Computed properties of SrCd3Ga2 (P6/mmm)

SrCd3Ga2 was built from SrAg3Ga2 (P6/mmm) by replacing Ag by Cd.

How was it computed?
Structure relaxed by r2SCAN in the program VASP. Relaxed separately: PBEsol (VASP), the machine-learned potential PET-OMat-S and LDA (GPAW).

Computing times, on virtual CPUs of a shared Intel Xeon server
Method | k-points | One run
r2SCAN (VASP) | 8×8×9 | not given
PBEsol (VASP) | 8×8×9 | not given
LDA (GPAW) | 8×8×9 | 79 s on 2 CPUs
rMS-RPBEl (VASP) | 8×8×9 | not given
MS2 (VASP) | 8×8×9 | not given
PET-OMat-S | n/a | under 1 s on 1 CPU
One run is the wall time to compute the 6-atom cell from scratch, at fixed geometry with those k-points, plus any analysis of its bands, orbitals and charges, which differs between methods.

r2SCAN: This metal's shear constants change too much with the k-mesh or smearing to give. The density of states is a broadened average over interpolated bands, and can be 20% or more from the value at the Fermi level itself.

Where are the atoms?
The crystal is hexagonal, P6/mmm (No. 191), with a = 6.053 Å, c = 4.483 Å. Its sites are Ga 2c (1/3, 2/3, 0); Sr 1a (0, 0, 0); Cd 3g (0, 1/2, 1/2).

What does the calculation predict?
Property | r2SCAN | PBEsol | PET-OMat-S | LDA
Formation energy (eV/atom) | −0.205 | −0.204 | −0.185 | −0.229
Volume per atom (Å³) | 23.71 | 23.04 | 25.05 | 21.87
Bulk modulus (GPa) | 48 | 50 | 38 | n/a
Density of states at E_F (states/eV per atom) | 0.32 | 0.34 | n/a | 0.32
Shear modulus (GPa) | n/a | 20 | 11 | n/a
Debye temperature from elasticity (K) | n/a | 201 | 154 | n/a
Highest phonon at Γ (cm⁻¹) | n/a | 184 | 167 | n/a

It has no band gap in r2SCAN.

What is known of its stability?
At 0 K, PBEsol finds no imaginary vibration at the zone centre, though PET-OMat-S finds a vibration that is very soft or unstable.